Relaxed structures: LiOsO3

In LiOsO3, a fraction x of the Li atoms was replaced by Mg. Every composition used one cell of 10 atoms with 2 of these sites, and the atoms and the lattice relaxed.

LiOsO3 (R-3c), relaxed in AM05 (Quantum ESPRESSO):
{"group": "R-3c", "cell": {"a": 5.091, "c": 13.036}, "sites": [["Li", "6a", 0, 0, 0.25], ["O", "18e", 0, 0.3762, 0.75], ["Os", "6b", 0, 0, 0]]}

LiMgOs2O6 (R32), unstable to distortion according to a learned potential, relaxed in AM05 (Quantum ESPRESSO):
{"group": "R32", "cell": {"a": 5.211, "c": 12.874}, "sites": [["Li", "3a", 0, 0, 0], ["Mg", "3b", 0, 0, 0.5], ["O", "9d", 0, 0.6232, 0], ["O", "9e", 0, 0.3732, 0.5], ["Os", "6c", 0, 0, 0.2521]]}

MgOsO3 (R-3c), unstable to distortion according to a learned potential, relaxed in AM05 (Quantum ESPRESSO):
{"group": "R-3c", "cell": {"a": 5.326, "c": 12.571}, "sites": [["Mg", "6a", 0, 0, 0.25], ["O", "18e", 0, 0.3703, 0.25], ["Os", "6b", 0, 0, 0]]}
